Relaxed structures: InGa5P6

Shear strain was applied to InGa5P6 between [100] and [010]. The strain is the decrease of the right angle between them, in hundredths of a radian. Indices refer to the conventional cell of the ordered crystal (Pmm2). On the cubic axes of the simpler crystal in which Ga and In aren't told apart, [010] is of the type <110> and [100] is of the type <110>. Only the atoms relaxed in the strained cells.

InGa5P6 (Pmm2), +0.75% shear strain between [100] and [010], relaxed in PBEsol (VASP):
{"group": "P2", "cell": {"a": 3.892, "b": 5.503, "c": 11.705, "beta": 90.43}, "sites": [["Ga", "1c", 0.5, 0.4981, 0], ["Ga", "2e", 0, 0.9988, 0.1619], ["Ga", "2e", 0.4998, 0.5006, 0.6736], ["In", "1b", 0, 0.9999, 0.5], ["P", "1a", 0, 0.7451, 0], ["P", "1d", 0.5, 0.2842, 0.5], ["P", "2e", 0.0003, 0.7423, 0.3219], ["P", "2e", 0.4999, 0.2446, 0.8361]]}

InGa5P6 (Pmm2), +1.5% shear strain between [100] and [010], relaxed in PBEsol (VASP):
{"group": "P2", "cell": {"a": 3.892, "b": 5.503, "c": 11.705, "beta": 90.86}, "sites": [["Ga", "1c", 0.5, 0.4981, 0], ["Ga", "2e", 0.0001, 0.9988, 0.1619], ["Ga", "2e", 0.4994, 0.5006, 0.6736], ["In", "1b", 0, 0.9999, 0.5], ["P", "1a", 0, 0.7451, 0], ["P", "1d", 0.5, 0.2842, 0.5], ["P", "2e", 0.0006, 0.7423, 0.3219], ["P", "2e", 0.4998, 0.2446, 0.8361]]}

InGa5P6 (Pmm2), +2.25% shear strain between [100] and [010], relaxed in PBEsol (VASP):
{"group": "P2", "cell": {"a": 3.892, "b": 5.503, "c": 11.706, "beta": 91.29}, "sites": [["Ga", "1c", 0.5, 0.4981, 0], ["Ga", "2e", 0.0001, 0.9988, 0.1619], ["Ga", "2e", 0.4992, 0.5006, 0.6736], ["In", "1b", 0, 0.9999, 0.5], ["P", "1a", 0, 0.7451, 0], ["P", "1d", 0.5, 0.2842, 0.5], ["P", "2e", 0.0008, 0.7423, 0.3219], ["P", "2e", 0.4998, 0.2446, 0.8361]]}
